Trigonal Hf2Mo2C3 from first principles

The starting structure is that of Ta4C3 (R3m), with Ta replaced by equal parts of Hf and Mo in one ordered arrangement.

PBE: plane-wave DFT (VASP), gave the structure
PET-MAD-S 1.6: machine-learned potential, relaxed for itself

Computing times, on virtual CPUs of a shared server
Method | k-points | One run
PBE (VASP) | 12×12×12 | 3 min on 4 CPUs
PET-MAD-S 1.6 | n/a | under 1 s on 1 CPU
One run is the wall time to compute the 7-atom cell from scratch, at fixed geometry with those k-points, plus any analysis of its bands, orbitals and charges, which differs between methods.

The density of states is a broadened average over interpolated bands, and can be 20% or more from the value at the Fermi level itself. The formation energy's elemental references include diamond-cubic C.

The crystal is trigonal, R3m (No. 160, hexagonal axes), with a = 3.218 Å, c = 29.924 Å. Its sites are C 3a (0, 0, 0.5068), 3a (0, 0, 0.9949), 3a (0, 0, 0.0896); Mo 3a (0, 0, 0.2020), 3a (0, 0, 0.7948); Hf 3a (0, 0, 0.3757), 3a (0, 0, 0.6212).

At 0 K, PET-MAD-S 1.6 finds it unstable against strain.

Method | Formation energy (eV/atom) | Volume per atom (Å³) | Density of states at E_F (states/eV per atom)
PBE | −0.437 | 12.78 | 0.56
PET-MAD-S 1.6 | −0.488 | 12.52 | n/a

It has no band gap in PBE, and the states at the Fermi level are mainly Mo d and Hf d.